Tetragonal Sr2NiO2Cl2 from first principles

The starting structure is a calculated one, made by putting other elements into a structure from the Materials Project or the Crystallography Open Database and relaxing it with the learned potential PET-OMat.

Method
We optimised the atoms and lattice with plane-wave PBEsol in VASP, keeping the symmetry. We then ran r2SCAN (VASP) and TASK (VASP) on the result.

Computing times, on virtual CPUs of a shared AMD EPYC server
Method | k-points | One run
PBEsol (VASP) | 9×9×9 | 2.2 min on 6 CPUs
r2SCAN (VASP) | 9×9×9 | 6 min on 8 CPUs
TASK (VASP) | 9×9×9 | 5 min on 8 CPUs
HSE06 (VASP) | 5×5×5 | 37 min on 16 CPUs
One run is the wall time to compute the 7-atom cell from scratch, at fixed geometry with those k-points, plus any analysis of its bands, orbitals and charges, which differs between methods.

PBEsol often misses the gap of magnetic compounds like this one. TASK is a meta-GGA for band gaps, whose exchange depends strongly on the kinetic energy density, with LDA correlation. The density of states is a broadened average over interpolated bands, and can be 20% or more from the value at the Fermi level itself. The spins were started parallel. A review of the runs doubts the spin moment per atom from HSE06 (VASP), as the run may have ended in a false, metastable or unconverged electronic or spin state.

Properties
Property | Method and value
Formation energy (eV/atom) | PBEsol gives −2.166
Spin moment per atom (μB) | PBEsol gives 0.09, r2SCAN gives 0.16, TASK gives 0.17
Volume per atom (Å³) | PBEsol gives 17.01
Density of states within 0.4 eV of E_F (states/eV per atom) | PBEsol gives 0.41, r2SCAN gives 0.24, TASK gives 0.30

It has no band gap in PBEsol, and the states at the Fermi level are mainly Ni d.

Experiment
The measured lattice constant a is 4.03896 Å at 295 K (Tsujimoto et al., 2014; one of 2 reports), while PBEsol gives 3.859 Å. The measured lattice constant c is 15.0929 Å at 295 K (Tsujimoto et al., 2014; one of 2 reports), while PBEsol gives 15.992 Å. The measured volume per atom is 17.59 Å³ (quoted by Smyth et al., 2022), while PBEsol gives 17.01 Å³.

Structure
The crystal is tetragonal (I4/mmm). Its primitive cell in extended XYZ format, in Å:
7
Lattice="0 -3.8588 0 -3.8588 0 0 1.9294 -1.9294 -7.9962" pbc="T T T"
O 0 -1.929 0
O -1.929 0 0
Cl -1.929 -1.929 -5.054
Cl 0 -3.859 -2.942
Ni 0 0 0
Sr -1.929 -1.929 -1.714
Sr 0 -3.859 -6.282